Crystal record: W2Mo2GeSi7 (Pm)

The starting structure is that of MoSi2 (I4/mmm), with 1/8 of the Si replaced by Ge and 1/2 of the Mo replaced by W in one ordered arrangement.

The geometry is from PBEsol (GPAW, 550 eV cutoff) under symmetry constraints. Single-point runs followed with r2SCAN (VASP). Values from the machine-learned potential MACE-MPA-0 follow a separate relaxation.

Computing times, on virtual CPUs of a shared server
Method | k-points | One run
PBEsol (GPAW) | 8×8×4 | 2.1 min on 8 CPUs
r2SCAN (VASP) | 8×8×4 | not given
MACE-MPA-0 | n/a | under 1 s on 1 CPU
One run is the wall time to compute the 12-atom cell from scratch, at fixed geometry with those k-points, plus any analysis of its bands, orbitals and charges, which differs between methods.

The density of states is a broadened average over interpolated bands, and can be 20% or more from the value at the Fermi level itself.

The crystal is monoclinic (Pm). Its primitive cell in POSCAR format:
W2Mo2GeSi7
1.0
-4.5437 0 -0.0068
0 4.5439 0
0.0167 0 -7.8775
Si Ge Mo W
7 1 2 2
Direct
0.503 0 0.1641
0.498 0 0.8313
0.0014 0 0.6703
0.7485 0.5 0.582
0.2578 0.5 0.4189
0.2457 0.5 0.0829
0.7511 0.5 0.9174
0.9988 0 0.3344
0.5013 0 0.5025
0.745 0.5 0.2487
0.9995 0 0.998
0.2499 0.5 0.7496

Method | Formation energy (eV/atom) | Volume per atom (Å³) | Bulk modulus (GPa) | Density of states within 0.4 eV of E_F (states/eV per atom)
PBEsol | −0.466 | 13.55 | n/a | 0.14
MACE-MPA-0 | −0.381 | 13.72 | 265 | n/a
r2SCAN | n/a | n/a | n/a | 0.10

It has no band gap in PBEsol, and the states at the Fermi level are mainly Mo d and W d.

At 0 K, MACE-MPA-0 finds no imaginary vibration in a supercell of 48 atoms.